Relaxed structures: HfTaN2

One point defect at a time was put into HfTaN2: N vacancy; Ta vacancy; Hf-on-Ta antisite. The perfect cell has 36 atoms. Its lattice was held, and the atoms relaxed.

A neutral N vacancy in HfTaN2 (P-6m2), 36-atom cell, relaxed in PBE (VASP):
{"group": "R3m", "cell": {"a": 9.129, "c": 16.718}, "sites": [["Hf", "9b", 0.2213, 0.4426, 0.9983], ["Hf", "9b", 0.2215, 0.4429, 0.3329], ["Hf", "9b", 0.2219, 0.111, 0.0011], ["N", "3a", 0, 0, 0.0905], ["N", "3a", 0, 0, 0.418], ["N", "3a", 0, 0, 0.5803], ["N", "3a", 0, 0, 0.753], ["N", "3a", 0, 0, 0.9143], ["N", "18c", 0, 0.3331, 0.7523], ["N", "18c", 0.0041, 0.3339, 0.5803], ["Ta", "9b", 0.1068, 0.5534, 0.8354], ["Ta", "9b", 0.1104, 0.5552, 0.5001], ["Ta", "9b", 0.1109, 0.2218, 0.4992]]}

A neutral Ta vacancy in HfTaN2 (P-6m2), 36-atom cell, relaxed in PBE (VASP):
{"group": "R3m", "cell": {"a": 9.129, "c": 16.718}, "sites": [["Hf", "9b", 0.1079, 0.2158, 0.4392], ["Hf", "9b", 0.1082, 0.2165, 0.1174], ["Hf", "9b", 0.1087, 0.2175, 0.7767], ["N", "9b", 0.2146, 0.4292, 0.0279], ["N", "9b", 0.2155, 0.431, 0.8628], ["N", "9b", 0.2207, 0.1104, 0.0265], ["N", "9b", 0.2212, 0.4424, 0.3567], ["N", "9b", 0.2216, 0.1108, 0.5299], ["N", "9b", 0.2219, 0.4437, 0.5301], ["Ta", "3a", 0, 0, 0.6102], ["Ta", "3a", 0, 0, 0.9449], ["Ta", "18c", 0.0009, 0.3391, 0.611]]}

A neutral Hf-on-Ta antisite in HfTaN2 (P-6m2), 36-atom cell, relaxed in PBE (VASP):
{"group": "R3m", "cell": {"a": 9.129, "c": 16.718}, "sites": [["Hf", "3a", 0, 0, 0.2779], ["Hf", "9b", 0.1103, 0.5552, 0.4442], ["Hf", "9b", 0.1105, 0.5552, 0.7786], ["Hf", "9b", 0.1106, 0.5553, 0.1106], ["N", "9b", 0.2201, 0.4402, 0.0259], ["N", "9b", 0.2202, 0.4403, 0.8633], ["N", "9b", 0.221, 0.1105, 0.5303], ["N", "9b", 0.2212, 0.1106, 0.0255], ["N", "9b", 0.2216, 0.1108, 0.6916], ["N", "9b", 0.2218, 0.1109, 0.8635], ["Ta", "3a", 0, 0, 0.6112], ["Ta", "3a", 0, 0, 0.9442], ["Ta", "18c", 0.0018, 0.3338, 0.6111]]}
